Crystal record: NiAu4Zn3 (P4/mmm)

The starting structure is a calculated one from the Alexandria database (agm005989590).

We optimised the atoms and lattice with plane-wave r2SCAN in our DFT code, keeping the symmetry. We then ran the hybrid HSE06 (our DFT code) on the result. For comparison we relaxed it with PBEsol (our DFT code) and the machine-learned potential PET-OMat-S.

Computing times, on virtual CPUs of a shared AMD EPYC server
Method | k-points | One run
r2SCAN (our DFT code) | 12×12×3 | 48 s on 1 CPU
r2SCAN (VASP) | 12×12×3 | not given
PBEsol (our DFT code) | 12×12×3 | 33 s on 1 CPU
r2SCAN (our DFT code, second run) | 12×12×3 | 30 s on 1 CPU
HSE06 (our DFT code) | 11×11×3 | 45 s on 8 CPUs
PET-OMat-S | n/a | under 1 s on 1 CPU
One run is the wall time to compute the 8-atom cell from scratch, at fixed geometry with those k-points, plus any analysis of its bands, orbitals and charges, which differs between methods.

The properties listed below are for a state with no moment on Ni. HSE06 tends to make a metal's bands too wide and its moments too large, so a GGA is often nearer to measurement. The density of states is a broadened average over interpolated bands, and can be 20% or more from the value at the Fermi level itself.

Property | r2SCAN | HSE06 | PBEsol | PET-OMat-S
Formation energy (eV/atom) | −0.142 | n/a | −0.157 | −0.158
Volume per atom (Å³) | 15.14 | n/a | 14.85 | 15.66
Bulk modulus (GPa) | n/a | n/a | n/a | 120
Density of states at E_F (states/eV per atom) | 0.36 | 0.29 | 0.38 | n/a
Highest phonon at Γ (cm⁻¹) | n/a | n/a | 193 | 180

It has no band gap in r2SCAN. It has none in HSE06 either.

At 0 K, PBEsol finds almost no stiffness against one strain.

The crystal is tetragonal (P4/mmm). Its primitive cell in POSCAR format:
NiAu4Zn3
1.0
3.1478 0 0
0 3.1478 0
0 0 12.2229
Ni Zn Au
1 3 4
Direct
0 0 0
0 0 0.5
0 0 0.2399
0 0 0.7601
0.5 0.5 0.1186
0.5 0.5 0.8814
0.5 0.5 0.372
0.5 0.5 0.628